Relaxed structures from a DFT study of Be on C's site in C (Fd-3m)

They can include metastable forms and reference structures, such as a clean host or a free molecule. Learned potentials proposed many of the starting structures, and made any amorphous part.

A periodic cell (BeC127, charge -2), relaxed in r2SCAN with forces of up to 0.21 eV/Å left:
128
Lattice="7.1195 -7.1195 0 7.1195 0 7.1195 0 -7.1195 7.1195" pbc="T T T"
C 4.886 -3.995 1.329
C 3.123 -2.232 1.326
C 6.617 -5.725 1.393
C 1.393 -0.501 1.39
C 7.582 -8.457 2.228
C 5.778 -6.655 2.23
C 4.001 -4.893 2.225
C 2.224 -3.114 2.224
C 6.677 -7.56 3.108
C 4.885 -5.791 3.122
C 8.452 -5.786 3.108
C 3.113 -4.005 3.113
C 6.681 -3.996 3.122
C 1.329 -2.232 3.121
C 4.895 -2.223 3.113
C 3.123 -0.438 3.122
C 7.568 -10.233 4.003
C 5.788 -8.451 4.002
C 9.343 -8.454 4.005
C 4.003 -6.67 4.005
C 7.563 -6.673 4
C 2.224 -4.894 4.004
C 5.782 -4.894 4.004
C 4.002 -3.114 4.003
C 6.676 -9.345 4.894
C 4.895 -7.564 4.893
C 8.454 -7.562 4.893
C 3.123 -5.79 4.887
C 6.675 -5.784 4.893
C 10.236 -5.783 4.894
C 1.328 -3.996 4.885
C 4.895 -4.005 4.894
C 8.455 -4.004 4.893
C 3.113 -2.223 4.895
C 6.681 -2.235 4.885
C 4.887 -0.438 4.886
C 7.582 -12.009 5.779
C 5.787 -10.237 5.788
C 9.343 -10.234 5.783
C 4.001 -8.45 5.786
C 7.563 -8.453 5.783
C 11.122 -8.455 5.782
C 2.229 -6.656 5.779
C 5.782 -6.673 5.784
C 9.344 -6.674 5.784
C 4.004 -4.893 5.784
C 7.563 -4.894 5.784
C 5.781 -3.116 5.783
C 1.394 -5.727 6.616
C 6.618 -0.504 6.613
C 6.678 -11.131 6.678
C 4.895 -9.344 6.673
C 8.454 -9.344 6.674
C 3.11 -7.562 6.676
C 6.674 -7.564 6.673
C 10.237 -7.563 6.674
C 4.893 -5.785 6.675
C 8.455 -5.784 6.673
C 12.022 -5.786 6.676
C 3.123 -3.996 6.681
C 6.675 -4.003 6.674
C 10.235 -4.003 6.674
C 4.886 -2.233 6.68
C 8.452 -2.219 6.674
C 9.349 -12.01 7.546
C 12.898 -8.46 7.544
Be 7.558 -13.793 7.563
C 5.777 -12.007 7.584
C 4.004 -10.234 7.568
C 7.563 -10.238 7.563
C 11.123 -10.234 7.56
C 2.229 -8.459 7.581
C 5.783 -8.455 7.565
C 9.344 -8.454 7.563
C 4 -6.675 7.564
C 7.563 -6.674 7.564
C 11.128 -6.674 7.564
C 5.783 -4.894 7.563
C 9.343 -4.895 7.564
C 7.563 -3.11 7.563
C 8.453 -11.13 8.451
C 6.675 -9.346 8.454
C 10.235 -9.344 8.453
C 4.894 -7.564 8.454
C 8.455 -7.565 8.454
C 12.022 -7.562 8.45
C 3.11 -5.787 8.453
C 6.675 -5.783 8.454
C 10.236 -5.785 8.453
C 4.895 -4.004 8.454
C 8.454 -4.003 8.453
C 6.678 -2.217 8.45
C 9.347 -13.813 9.349
C 7.545 -12.007 9.35
C 11.121 -12.017 9.341
C 5.782 -10.232 9.345
C 9.34 -10.236 9.34
C 12.907 -10.231 9.34
C 4.003 -8.455 9.344
C 7.563 -8.454 9.344
C 11.126 -8.451 9.34
C 5.783 -6.674 9.344
C 9.343 -6.674 9.344
C 7.564 -4.894 9.344
C 10.235 -11.124 10.232
C 8.456 -9.345 10.234
C 12.017 -9.342 10.232
C 6.675 -7.564 10.234
C 10.236 -7.564 10.234
C 4.895 -5.785 10.235
C 8.455 -5.785 10.234
C 6.676 -4.003 10.234
C 11.123 -13.798 11.124
C 9.341 -12.017 11.12
C 12.906 -12.016 11.125
C 7.559 -10.234 11.123
C 11.124 -10.234 11.123
C 5.782 -8.455 11.123
C 9.341 -8.451 11.125
C 7.564 -6.675 11.126
C 12.017 -11.125 12.015
C 10.234 -9.343 12.014
C 8.452 -7.562 12.019
C 6.678 -5.787 12.018
C 12.898 -13.811 12.897
C 11.126 -12.015 12.907
C 9.34 -10.232 12.905
C 7.544 -8.461 12.895

A periodic cell (BeC127), relaxed in r2SCAN with forces of up to 0.16 eV/Å left:
128
Lattice="7.1195 -7.1195 0 7.1195 0 7.1195 0 -7.1195 7.1195" pbc="T T T"
C 4.878 -3.989 1.334
C 3.131 -2.234 1.334
C 6.56 -5.733 1.388
C 1.394 -0.52 1.392
C 7.59 -8.461 2.24
C 5.77 -6.658 2.239
C 4.004 -4.89 2.23
C 2.23 -3.112 2.23
C 6.681 -7.56 3.114
C 4.878 -5.786 3.13
C 8.457 -5.79 3.109
C 3.113 -4.003 3.116
C 6.666 -4 3.12
C 1.332 -2.234 3.128
C 4.897 -2.223 3.117
C 3.13 -0.444 3.128
C 7.572 -10.23 4.008
C 9.348 -8.454 4.009
C 5.79 -8.449 4.006
C 4.008 -6.669 4.008
C 7.567 -6.673 4.004
C 2.23 -4.889 4.007
C 5.786 -4.894 4.009
C 4.009 -3.112 4.008
C 6.677 -9.341 4.898
C 4.9 -7.561 4.899
C 8.457 -7.561 4.897
C 3.131 -5.786 4.884
C 6.68 -5.782 4.896
C 10.235 -5.781 4.896
C 1.331 -3.991 4.885
C 4.897 -4.002 4.897
C 8.459 -4.002 4.897
C 3.114 -2.223 4.897
C 6.667 -2.227 4.892
C 4.885 -0.445 4.888
C 7.588 -12 5.776
C 5.79 -10.233 5.79
C 9.348 -10.23 5.785
C 7.568 -8.452 5.787
C 11.127 -8.45 5.788
C 4.008 -8.448 5.79
C 5.789 -6.67 5.787
C 9.346 -6.672 5.786
C 2.247 -6.647 5.775
C 4.013 -4.891 5.785
C 7.567 -4.891 5.787
C 5.79 -3.109 5.791
C 1.393 -5.731 6.594
C 6.58 -0.512 6.604
C 6.68 -11.126 6.679
C 4.9 -9.34 6.677
C 8.457 -9.343 6.678
C 3.117 -7.557 6.681
C 6.677 -7.562 6.677
C 10.233 -7.561 6.678
C 4.9 -5.781 6.678
C 8.456 -5.782 6.676
C 12.006 -5.777 6.68
C 3.128 -3.994 6.674
C 6.68 -4 6.679
C 10.235 -4 6.679
C 4.885 -2.231 6.673
C 8.463 -2.218 6.688
C 5.77 -12.001 7.581
C 9.363 -12.003 7.554
C 4.008 -10.231 7.57
C 7.567 -10.236 7.566
C 11.132 -10.227 7.571
C 2.247 -8.463 7.592
C 5.789 -8.452 7.568
C 9.346 -8.453 7.567
C 12.912 -8.441 7.574
C 4.009 -6.672 7.567
C 7.566 -6.672 7.567
C 11.123 -6.671 7.568
C 5.788 -4.89 7.567
C 9.344 -4.892 7.567
C 7.569 -3.108 7.57
Be 7.666 -13.709 7.652
C 8.457 -11.13 8.449
C 6.679 -9.343 8.457
C 10.235 -9.344 8.458
C 4.9 -7.561 8.458
C 8.456 -7.562 8.457
C 12.006 -7.558 8.461
C 3.116 -5.785 8.455
C 6.677 -5.781 8.457
C 10.232 -5.78 8.459
C 4.899 -4.001 8.459
C 8.458 -4.001 8.459
C 6.684 -2.22 8.461
C 7.57 -12.019 9.34
C 11.127 -12.013 9.345
C 5.786 -10.231 9.345
C 9.345 -10.236 9.345
C 12.91 -10.229 9.346
C 4.013 -8.454 9.348
C 7.567 -8.452 9.348
C 11.123 -8.451 9.348
C 5.788 -6.672 9.348
C 9.344 -6.672 9.347
C 7.567 -4.892 9.346
C 9.365 -13.808 9.358
C 10.237 -11.122 10.236
C 8.458 -9.342 10.236
C 12.018 -9.34 10.237
C 6.68 -7.56 10.238
C 10.235 -7.56 10.238
C 4.899 -5.78 10.238
C 8.458 -5.779 10.237
C 6.68 -4 10.238
C 11.131 -13.789 11.13
C 9.345 -12.013 11.122
C 12.909 -12.012 11.128
C 7.577 -10.228 11.13
C 11.128 -10.23 11.128
C 5.79 -8.448 11.129
C 9.346 -8.449 11.129
C 7.569 -6.669 11.129
C 12.018 -11.121 12.018
C 10.237 -9.339 12.02
C 8.463 -7.552 12.019
C 6.683 -5.778 12.017
C 12.91 -13.785 12.913
C 11.123 -12.011 12.907
C 9.346 -10.228 12.909
C 7.583 -8.428 12.929

A periodic cell (BeC127, charge +2), relaxed in r2SCAN with forces of up to 0.27 eV/Å left:
128
Lattice="7.1195 -7.1195 0 7.1195 0 7.1195 0 -7.1195 7.1195" pbc="T T T"
C 4.885 -3.991 1.345
C 3.119 -2.237 1.346
C 6.595 -5.691 1.431
C 1.378 -0.55 1.446
C 5.802 -6.678 2.226
C 4.013 -4.896 2.223
C 2.226 -3.12 2.226
C 7.574 -8.481 2.252
C 6.677 -7.567 3.128
C 4.885 -5.776 3.128
C 8.453 -5.787 3.127
C 3.115 -4.005 3.114
C 6.663 -3.99 3.13
C 1.334 -2.247 3.139
C 4.893 -2.224 3.115
C 3.121 -0.453 3.131
C 7.562 -10.234 4.005
C 5.784 -8.455 4.009
C 9.346 -8.456 4.011
C 4.009 -6.678 4.003
C 7.566 -6.676 4.011
C 2.226 -4.893 3.999
C 5.79 -4.896 4.007
C 4.01 -3.115 4.005
C 6.672 -9.342 4.897
C 4.891 -7.564 4.898
C 8.454 -7.565 4.901
C 3.121 -5.776 4.878
C 6.674 -5.786 4.901
C 10.236 -5.785 4.898
C 1.334 -3.981 4.871
C 4.893 -4.005 4.895
C 8.455 -4.007 4.898
C 3.116 -2.225 4.896
C 6.663 -2.239 4.88
C 4.886 -0.453 4.881
C 7.572 -11.987 5.757
C 5.784 -10.231 5.784
C 9.345 -10.229 5.784
C 4.001 -8.452 5.787
C 7.565 -8.453 5.787
C 11.132 -8.452 5.787
C 2.224 -6.67 5.773
C 5.783 -6.674 5.787
C 9.349 -6.675 5.787
C 4.005 -4.893 5.784
C 7.567 -4.896 5.787
C 5.791 -3.117 5.786
C 1.379 -5.678 6.563
C 6.595 -0.538 6.579
C 6.677 -11.113 6.672
C 4.892 -9.341 6.675
C 8.454 -9.339 6.674
C 3.103 -7.559 6.679
C 6.672 -7.563 6.676
C 10.235 -7.564 6.676
C 4.89 -5.785 6.676
C 8.454 -5.786 6.677
C 12.017 -5.787 6.677
C 3.12 -3.992 6.664
C 6.674 -4.01 6.676
C 10.235 -4.007 6.676
C 4.885 -2.238 6.665
C 8.452 -2.234 6.677
Be 7.662 -13.793 7.564
C 5.803 -12.016 7.559
C 9.342 -12.005 7.564
C 4.009 -10.236 7.559
C 7.566 -10.229 7.563
C 11.128 -10.232 7.57
C 2.223 -8.464 7.566
C 5.783 -8.453 7.565
C 9.348 -8.452 7.564
C 12.923 -8.452 7.571
C 3.999 -6.674 7.564
C 7.565 -6.675 7.565
C 11.135 -6.674 7.564
C 5.783 -4.896 7.565
C 9.349 -4.897 7.565
C 7.566 -3.12 7.566
C 8.452 -11.115 8.453
C 6.674 -9.339 8.452
C 10.235 -9.341 8.454
C 4.89 -7.563 8.454
C 8.454 -7.563 8.453
C 12.017 -7.561 8.452
C 3.103 -5.79 8.451
C 6.671 -5.785 8.453
C 10.235 -5.785 8.453
C 4.892 -4.008 8.454
C 8.454 -4.01 8.455
C 6.678 -2.236 8.457
C 11.121 -12.016 9.343
C 5.791 -10.232 9.343
C 9.348 -10.232 9.345
C 12.904 -10.237 9.345
C 4.006 -8.455 9.346
C 7.566 -8.453 9.342
C 11.131 -8.453 9.344
C 5.783 -6.675 9.342
C 9.348 -6.674 9.342
C 7.565 -4.896 9.342
C 9.344 -13.799 9.357
C 7.577 -12.009 9.351
C 10.232 -11.125 10.234
C 8.456 -9.342 10.231
C 12.014 -9.344 10.235
C 6.674 -7.563 10.228
C 10.236 -7.564 10.231
C 4.891 -5.785 10.231
C 8.454 -5.784 10.228
C 6.672 -4.006 10.232
C 11.128 -13.791 11.126
C 9.348 -12.014 11.128
C 12.903 -12.013 11.12
C 7.579 -10.234 11.124
C 11.125 -10.234 11.124
C 5.791 -8.453 11.122
C 9.348 -8.454 11.121
C 7.566 -6.673 11.118
C 12.014 -11.124 12.014
C 10.232 -9.343 12.015
C 8.453 -7.562 12.003
C 6.677 -5.781 12
C 12.921 -13.79 12.903
C 11.13 -12.015 12.905
C 9.348 -10.237 12.904
C 7.578 -8.459 12.898

A periodic cell (BeC127, charge +2, net moment 2 μB), relaxed in r2SCAN with forces of up to 0.20 eV/Å left:
128
Lattice="7.1195 -7.1195 0 7.1195 0 7.1195 0 -7.1195 7.1195" pbc="T T T"
C 4.877 -3.993 1.342
C 3.124 -2.237 1.343
C 6.584 -5.704 1.421
C 1.422 -0.535 1.431
C 7.569 -8.459 2.232
C 5.781 -6.672 2.231
C 4.003 -4.894 2.225
C 2.225 -3.115 2.224
C 6.674 -7.562 3.12
C 4.876 -5.778 3.128
C 8.452 -5.785 3.12
C 3.108 -4.003 3.115
C 6.66 -3.994 3.126
C 1.333 -2.238 3.129
C 4.89 -2.225 3.114
C 3.124 -0.451 3.127
C 7.565 -10.234 4.004
C 5.786 -8.454 4.005
C 9.344 -8.453 4.005
C 4.005 -6.679 4.004
C 7.565 -6.673 4.006
C 2.225 -4.895 4.003
C 5.786 -4.896 4.006
C 4.006 -3.114 4.004
C 6.672 -9.343 4.895
C 4.893 -7.564 4.895
C 8.451 -7.563 4.897
C 3.124 -5.777 4.881
C 6.673 -5.784 4.897
C 10.231 -5.784 4.895
C 1.333 -3.991 4.879
C 4.89 -4.003 4.894
C 8.453 -4.005 4.895
C 3.108 -2.225 4.893
C 6.66 -2.235 4.882
C 4.875 -0.45 4.88
C 7.569 -12.009 5.776
C 5.787 -10.235 5.784
C 9.344 -10.233 5.783
C 4.008 -8.455 5.784
C 7.565 -8.454 5.784
C 11.122 -8.454 5.783
C 2.235 -6.677 5.776
C 5.786 -6.674 5.784
C 9.345 -6.674 5.784
C 4.008 -4.895 5.784
C 7.565 -4.894 5.785
C 5.787 -3.114 5.785
C 1.422 -5.694 6.577
C 6.584 -0.524 6.587
C 6.675 -11.122 6.676
C 4.894 -9.344 6.674
C 8.451 -9.342 6.674
C 3.118 -7.562 6.676
C 6.672 -7.564 6.674
C 10.227 -7.563 6.674
C 4.895 -5.784 6.674
C 8.451 -5.784 6.674
C 12.005 -5.786 6.674
C 3.124 -3.992 6.665
C 6.673 -4.006 6.674
C 10.231 -4.005 6.673
C 4.877 -2.235 6.666
C 8.451 -2.227 6.676
Be 7.582 -13.793 7.564
C 5.784 -12.012 7.564
C 9.353 -12.01 7.565
C 4.005 -10.235 7.559
C 7.566 -10.235 7.563
C 11.125 -10.232 7.569
C 2.234 -8.457 7.561
C 5.786 -8.455 7.564
C 9.345 -8.454 7.563
C 12.903 -8.455 7.563
C 4.009 -6.674 7.564
C 7.566 -6.674 7.564
C 11.125 -6.674 7.564
C 5.786 -4.894 7.564
C 9.345 -4.894 7.564
C 7.566 -3.114 7.564
C 8.451 -11.121 8.451
C 6.673 -9.342 8.453
C 10.231 -9.343 8.454
C 4.895 -7.564 8.453
C 8.451 -7.564 8.453
C 12.005 -7.562 8.453
C 3.118 -5.786 8.452
C 6.672 -5.784 8.453
C 10.228 -5.785 8.453
C 4.894 -4.004 8.453
C 8.451 -4.006 8.453
C 6.675 -2.226 8.451
C 7.573 -12.013 9.346
C 11.127 -12.013 9.344
C 5.787 -10.234 9.342
C 9.346 -10.234 9.343
C 12.906 -10.233 9.343
C 4.008 -8.453 9.343
C 7.565 -8.455 9.342
C 11.125 -8.454 9.344
C 5.786 -6.674 9.343
C 9.345 -6.674 9.343
C 7.565 -4.894 9.343
C 9.354 -13.791 9.351
C 10.232 -11.124 10.232
C 8.453 -9.343 10.232
C 12.013 -9.343 10.233
C 6.673 -7.564 10.23
C 10.231 -7.564 10.232
C 4.893 -5.785 10.232
C 8.451 -5.785 10.23
C 6.672 -4.005 10.232
C 11.125 -13.789 11.123
C 9.346 -12.013 11.125
C 12.905 -12.014 11.122
C 7.576 -10.234 11.123
C 11.126 -10.234 11.123
C 5.786 -8.452 11.121
C 9.346 -8.455 11.122
C 7.565 -6.674 11.121
C 12.013 -11.124 12.013
C 10.232 -9.343 12.014
C 8.452 -7.562 12.007
C 6.674 -5.786 12.007
C 12.9 -13.795 12.896
C 11.124 -12.013 12.902
C 9.346 -10.233 12.903
C 7.573 -8.454 12.9

A periodic cell (BeC127, charge +1, net moment 3 μB), relaxed in r2SCAN with forces of up to 0.14 eV/Å left:
128
Lattice="7.1195 -7.1195 0 7.1195 0 7.1195 0 -7.1195 7.1195" pbc="T T T"
C 4.887 -3.991 1.344
C 3.129 -2.234 1.345
C 6.603 -5.698 1.426
C 1.427 -0.529 1.43
C 7.571 -8.455 2.235
C 5.782 -6.666 2.238
C 4.005 -4.891 2.229
C 2.227 -3.112 2.229
C 6.68 -7.558 3.123
C 4.886 -5.777 3.131
C 8.457 -5.78 3.125
C 3.117 -4.001 3.119
C 6.672 -3.988 3.132
C 1.34 -2.234 3.132
C 4.897 -2.221 3.118
C 3.129 -0.446 3.131
C 7.567 -10.23 4.008
C 5.789 -8.45 4.01
C 9.347 -8.45 4.01
C 4.008 -6.674 4.009
C 7.568 -6.67 4.01
C 2.227 -4.891 4.007
C 5.787 -4.89 4.011
C 4.008 -3.111 4.008
C 6.678 -9.34 4.9
C 4.899 -7.561 4.9
C 8.457 -7.56 4.901
C 3.129 -5.776 4.886
C 6.678 -5.78 4.902
C 10.238 -5.781 4.9
C 1.34 -3.988 4.885
C 4.897 -4.001 4.899
C 8.459 -4.001 4.899
C 3.117 -2.221 4.898
C 6.672 -2.233 4.885
C 4.886 -0.445 4.886
C 7.571 -12.006 5.782
C 5.789 -10.231 5.789
C 9.347 -10.23 5.788
C 4.009 -8.45 5.789
C 7.568 -8.45 5.789
C 11.125 -8.45 5.788
C 2.233 -6.673 5.782
C 5.788 -6.671 5.789
C 9.348 -6.67 5.789
C 4.009 -4.892 5.789
C 7.568 -4.891 5.789
C 5.788 -3.113 5.788
C 1.427 -5.693 6.587
C 6.604 -0.523 6.591
C 6.68 -11.118 6.68
C 4.899 -9.34 6.678
C 8.457 -9.338 6.679
C 3.121 -7.559 6.68
C 6.678 -7.56 6.679
C 10.236 -7.56 6.679
C 4.9 -5.781 6.679
C 8.458 -5.781 6.679
C 12.017 -5.783 6.68
C 3.129 -3.988 6.672
C 6.678 -4.003 6.678
C 10.238 -4.002 6.678
C 4.887 -2.231 6.673
C 8.456 -2.225 6.678
Be 7.551 -13.79 7.568
C 5.784 -12.004 7.571
C 9.352 -12.006 7.57
C 4.008 -10.231 7.565
C 7.568 -10.23 7.569
C 11.127 -10.23 7.572
C 2.233 -8.454 7.567
C 5.788 -8.451 7.568
C 9.348 -8.45 7.568
C 12.903 -8.456 7.565
C 4.01 -6.671 7.568
C 7.568 -6.671 7.568
C 11.129 -6.671 7.568
C 5.788 -4.891 7.568
C 9.348 -4.891 7.568
C 7.568 -3.111 7.568
C 8.456 -11.116 8.458
C 6.678 -9.338 8.458
C 10.238 -9.339 8.459
C 4.899 -7.56 8.458
C 8.458 -7.56 8.457
C 12.017 -7.558 8.456
C 3.121 -5.782 8.456
C 6.678 -5.781 8.457
C 10.236 -5.782 8.457
C 4.899 -4.001 8.458
C 8.457 -4.003 8.457
C 6.68 -2.223 8.456
C 11.128 -12.01 9.348
C 5.788 -10.228 9.348
C 9.349 -10.23 9.348
C 12.908 -10.23 9.348
C 7.568 -8.451 9.347
C 4.009 -8.449 9.347
C 11.129 -8.45 9.348
C 5.788 -6.671 9.347
C 9.348 -6.671 9.347
C 7.568 -4.891 9.347
C 9.353 -13.788 9.354
C 7.567 -12 9.36
C 10.238 -11.121 10.237
C 8.459 -9.34 10.237
C 12.02 -9.34 10.238
C 6.678 -7.561 10.235
C 10.238 -7.561 10.237
C 4.899 -5.781 10.236
C 8.457 -5.781 10.235
C 6.678 -4.001 10.237
C 11.127 -13.787 11.128
C 9.349 -12.009 11.13
C 12.908 -12.01 11.126
C 7.573 -10.23 11.128
C 11.129 -10.231 11.128
C 5.787 -8.451 11.125
C 9.349 -8.451 11.126
C 7.568 -6.672 11.126
C 12.02 -11.121 12.018
C 10.239 -9.34 12.018
C 8.457 -7.561 12.012
C 6.68 -5.783 12.013
C 12.902 -13.794 12.898
C 11.129 -12.011 12.908
C 9.348 -10.231 12.908
C 7.567 -8.461 12.896

A periodic cell (BeC279, charge -2), relaxed in r2SCAN:
280
Lattice="0 -7.1195 10.6792 -7.1195 -10.6792 0 10.6792 0 -7.1195" pbc="T T T"
Be 4.004 -10.234 -6.675
C 9.337 -1.342 -6.695
C 4.892 -7.569 -5.787
C 6.675 -5.784 -5.784
C 8.454 -4.004 -5.784
C 8.46 -0.443 -5.788
C 3.055 -9.285 -5.725
C 2.218 -10.215 -4.887
C 3.985 -8.446 -4.887
C 5.781 -6.677 -4.898
C 7.565 -4.894 -4.895
C 5.783 -3.114 -4.895
C 9.348 -3.112 -4.898
C 7.567 -1.331 -4.899
C 3.117 -11.121 -4.01
C 1.322 -9.348 -3.992
C 4.892 -9.346 -4.01
C 3.118 -7.551 -3.992
C 6.672 -7.566 -4.008
C 4.894 -5.783 -4.004
C 6.675 -4.003 -4.005
C 4.893 -2.225 -4.004
C 8.457 -2.221 -4.008
C 6.675 -0.445 -4.004
C 2.228 -12.011 -3.118
C 0.438 -10.232 -3.107
C 4.004 -10.233 -3.119
C 2.222 -8.452 -3.111
C 5.781 -8.457 -3.119
C 0.444 -6.674 -3.114
C 4.002 -6.667 -3.108
C 7.562 -6.676 -3.117
C 2.225 -4.893 -3.113
C 5.784 -4.893 -3.116
C 4.003 -3.113 -3.113
C 7.567 -3.112 -3.117
C 5.785 -1.335 -3.115
C 3.114 -12.905 -2.225
C -2.224 -11.125 -2.225
C 1.333 -11.125 -2.224
C 4.894 -11.122 -2.226
C -0.449 -9.345 -2.22
C 3.114 -9.344 -2.225
C 1.334 -7.563 -2.222
C 4.894 -7.563 -2.226
C -0.444 -5.784 -2.224
C 3.116 -5.78 -2.22
C 6.673 -5.784 -2.227
C 1.336 -4.004 -2.225
C 4.895 -4.003 -2.224
C 8.455 -4.004 -2.227
C 3.113 -2.222 -2.222
C 6.676 -2.224 -2.226
C 2.225 -13.794 -1.336
C 0.446 -12.014 -1.333
C 4.005 -12.012 -1.338
C -1.338 -10.234 -1.332
C 2.224 -10.234 -1.336
C 5.784 -10.233 -1.336
C -3.112 -8.453 -1.336
C 0.444 -8.454 -1.333
C 4.003 -8.454 -1.336
C 7.563 -8.454 -1.337
C -1.334 -6.674 -1.335
C 2.224 -6.673 -1.332
C 5.782 -6.675 -1.337
C 0.446 -4.893 -1.334
C 4.004 -4.892 -1.333
C 7.565 -4.895 -1.337
C 2.222 -3.111 -1.331
C 5.787 -3.114 -1.335
C 4.002 -1.332 -1.331
C 3.114 -14.683 -0.446
C 1.335 -12.905 -0.444
C 4.893 -12.899 -0.449
C -4.01 -11.122 -0.442
C -0.446 -11.124 -0.444
C 3.114 -11.123 -0.446
C -2.227 -9.344 -0.443
C 1.335 -9.344 -0.444
C 4.892 -9.344 -0.446
C -3.992 -7.552 -0.44
C -0.445 -7.564 -0.444
C 3.114 -7.564 -0.444
C 6.67 -7.563 -0.449
C -2.22 -5.78 -0.443
C 1.335 -5.783 -0.443
C 4.895 -5.784 -0.445
C 8.454 -5.784 -0.447
C -0.444 -4.003 -0.444
C 3.116 -4.004 -0.444
C 6.677 -4.005 -0.445
C 1.333 -2.219 -0.442
C 4.896 -2.226 -0.445
C 0.447 -13.796 0.447
C 4.007 -13.787 0.437
C -1.334 -12.015 0.446
C 2.225 -12.013 0.445
C 5.784 -12.013 0.444
C -3.119 -10.235 0.446
C 0.445 -10.234 0.445
C 4.004 -10.234 0.445
C -1.336 -8.454 0.446
C 2.224 -8.454 0.445
C 5.782 -8.455 0.443
C -4.887 -8.447 0.425
C -3.108 -6.667 0.443
C 0.445 -6.675 0.446
C 4.005 -6.675 0.445
C 7.558 -6.678 0.437
C -1.333 -4.892 0.445
C 2.225 -4.894 0.446
C 5.787 -4.897 0.446
C 9.348 -4.898 0.447
C 0.446 -3.11 0.445
C 4.012 -3.122 0.448
C 2.233 -1.342 0.465
C 1.338 -14.687 1.337
C -3.992 -12.916 1.331
C -0.443 -12.905 1.335
C 3.114 -12.903 1.334
C -2.225 -11.124 1.335
C 1.335 -11.123 1.334
C 4.893 -11.124 1.335
C -4.009 -9.346 1.332
C -0.446 -9.345 1.335
C 3.114 -9.344 1.335
C 6.671 -9.345 1.334
C -2.224 -7.563 1.336
C 1.335 -7.564 1.336
C 4.894 -7.565 1.335
C 8.442 -7.561 1.322
C -0.444 -5.784 1.335
C 3.115 -5.785 1.335
C 6.675 -5.786 1.334
C 10.237 -5.787 1.339
C 1.335 -4.004 1.335
C 4.899 -4.009 1.334
C -0.442 -2.219 1.332
C -5.725 -11.183 1.394
C 4.024 -15.567 2.217
C -1.333 -13.796 2.225
C 2.228 -13.797 2.227
C -6.655 -12.021 2.232
C -3.111 -12.016 2.227
C 0.446 -12.014 2.225
C 4.004 -12.015 2.224
C -4.887 -10.253 2.232
C -1.335 -10.234 2.225
C 2.225 -10.235 2.225
C 5.782 -10.236 2.224
C -3.118 -8.457 2.222
C 0.445 -8.455 2.225
C 4.004 -8.455 2.224
C 7.56 -8.457 2.222
C -1.334 -6.674 2.224
C 2.225 -6.675 2.225
C 5.785 -6.676 2.224
C 9.337 -6.694 2.217
C 0.445 -4.894 2.225
C 4.007 -4.897 2.226
C 7.568 -4.898 2.228
C 2.227 -3.119 2.227
C 1.34 -16.467 3.117
C -0.444 -14.683 3.114
C 3.117 -14.689 3.117
C -5.789 -12.917 3.127
C -2.224 -12.905 3.115
C 1.334 -12.904 3.114
C 4.893 -12.905 3.115
C -3.993 -11.12 3.127
C -0.444 -11.123 3.114
C 3.115 -11.125 3.115
C 6.669 -11.128 3.116
C 8.441 -9.357 3.119
C -2.224 -9.343 3.116
C 1.335 -9.344 3.114
C 4.894 -9.344 3.114
C -0.444 -7.564 3.115
C 3.115 -7.565 3.115
C 6.675 -7.564 3.114
C -2.226 -5.786 3.115
C 1.335 -5.785 3.115
C 4.895 -5.786 3.115
C -0.445 -4.005 3.116
C 3.115 -4.007 3.115
C -1.334 -15.575 4.004
C 2.218 -15.566 4.024
C -3.114 -13.795 4.005
C 0.438 -13.787 4.007
C 4.004 -13.798 4.004
C -4.893 -12.016 4.008
C -1.336 -12.012 4.005
C 2.224 -12.015 4.004
C 5.782 -12.017 4.004
C -3.108 -10.237 4.011
C 0.446 -10.234 4.004
C 4.005 -10.234 4.004
C 7.557 -10.241 4.002
C -1.334 -8.454 4.004
C 2.225 -8.454 4.005
C 5.785 -8.455 4.004
C 0.446 -6.675 4.005
C 4.005 -6.676 4.004
C 7.569 -6.675 4.004
C -1.335 -4.896 4.004
C 2.226 -4.897 4.006
C 0.448 -3.122 4.011
C -0.444 -16.465 4.893
C -2.225 -14.685 4.894
C 1.322 -14.671 4.89
C -4.005 -12.905 4.896
C -0.45 -12.9 4.893
C 3.115 -12.904 4.894
C -2.222 -11.123 4.899
C 1.335 -11.124 4.894
C 4.893 -11.125 4.895
C -4.005 -9.343 4.894
C -0.444 -9.344 4.894
C 3.115 -9.344 4.894
C 6.673 -9.345 4.895
C -2.225 -7.564 4.893
C 1.335 -7.565 4.895
C 4.895 -7.565 4.893
C -0.445 -5.786 4.895
C 3.115 -5.786 4.895
C 1.334 -4.01 4.899
C -3.114 -15.574 5.783
C 0.441 -15.572 5.786
C -4.894 -13.795 5.785
C -1.336 -13.794 5.785
C 2.223 -13.79 5.786
C -3.115 -12.014 5.786
C 0.444 -12.015 5.782
C 4.004 -12.014 5.785
C -1.333 -10.235 5.785
C 2.225 -10.234 5.784
C 0.445 -8.455 5.785
C 4.005 -8.454 5.784
C -1.335 -6.676 5.784
C 2.226 -6.676 5.785
C 5.788 -6.675 5.782
C 0.446 -4.897 5.787
C -2.221 -16.465 6.67
C -4.005 -14.684 6.673
C -0.447 -14.684 6.675
C -2.225 -12.904 6.675
C 1.334 -12.903 6.675
C -4.006 -11.123 6.674
C -0.444 -11.128 6.671
C 3.115 -11.123 6.675
C -2.226 -9.344 6.673
C 1.336 -9.345 6.674
C -0.445 -7.564 6.674
C 3.116 -7.565 6.674
C 1.335 -5.786 6.676
C -3.107 -17.351 7.557
C -4.893 -15.572 7.561
C -1.335 -15.574 7.565
C -3.115 -13.794 7.564
C -1.335 -12.016 7.565
C -3.116 -10.235 7.564
C 0.442 -10.242 7.557
C -1.337 -8.457 7.56
C 2.222 -8.452 7.567
C 0.445 -6.675 7.568
C -3.992 -16.468 8.442
C -5.79 -14.671 8.442
C -0.441 -9.357 8.442
C -2.224 -14.684 8.455
C -4.005 -12.903 8.454
C -2.226 -11.126 8.454
C 1.333 -7.562 8.459
C -4.887 -17.334 9.337
C -4.893 -13.791 9.342
C -3.115 -12.015 9.344
C -1.337 -10.238 9.342
C 0.426 -8.462 9.336
C -5.725 -16.404 10.175
C -0.504 -7.624 10.174
